Trigonal Ga5PAs4 from first principles

This crystal was derived from In5PAs4 (R-3m; itself made from InAs by substitution) by replacing In by Ga.

How was it computed?
VASP relaxed the cell in r2SCAN, with PBE PAW potentials (P, Ga_d, As), a 450 eV cutoff, Gaussian smearing of 0.1 eV. That geometry also served for the hybrid HSE06 (VASP). A copy was also relaxed with the machine-learned potential PET-OMAD-S.

Computing times, on virtual CPUs of a shared Intel Xeon server
Method | k-points | One run
r2SCAN (VASP) | 9×9×9 | 2.8 min on 8 CPUs
MS-PBEl (VASP) | 9×9×9 | 5.8 min on 4 CPUs
r2SCAN+D3(BJ) (VASP) | 9×9×9 | 10 min on 6 CPUs
HSE06 (VASP) | 8×8×8 | 3.3 h on 16 CPUs
PET-OMAD-S | n/a | under 1 s on 1 CPU
One run is the wall time to compute the 10-atom cell from scratch, at fixed geometry with those k-points, plus any analysis of its bands, orbitals and charges, which differs between methods. HSE06 (VASP) takes its exact exchange from every second k-point along each axis.

The formation energy's elemental references include orthorhombic P. HSE06 tends to make a metal's bands too wide and its moments too large, so a GGA is often nearer to measurement. The density of states is a broadened average over interpolated bands, and can be 20% or more from the value at the Fermi level itself.

Where are the atoms?
Trigonal, R-3m (No. 166, hexagonal axes), with a = 3.716 Å, c = 46.313 Å
P 3a (0, 0, 0)
As 6c (0, 0, 0.2004), 6c (0, 0, 0.3992)
Ga 6c (0, 0, 0.0987), 6c (0, 0, 0.3029), 3b (0, 0, 1/2)

What does the calculation predict?
Formation energy (eV/atom): r2SCAN gives −0.040, PET-OMAD-S gives −0.054
Volume per atom (Å³): r2SCAN gives 18.47, PET-OMAD-S gives 18.21
Bulk modulus (GPa): PET-OMAD-S gives 79
Density of states at E_F (states/eV per atom): r2SCAN gives 0.51, HSE06 gives 0.41

It has no band gap in r2SCAN. It has none in HSE06 either.

What is known of its stability?
At 0 K, PET-OMAD-S finds no imaginary vibration in a supercell of 40 atoms.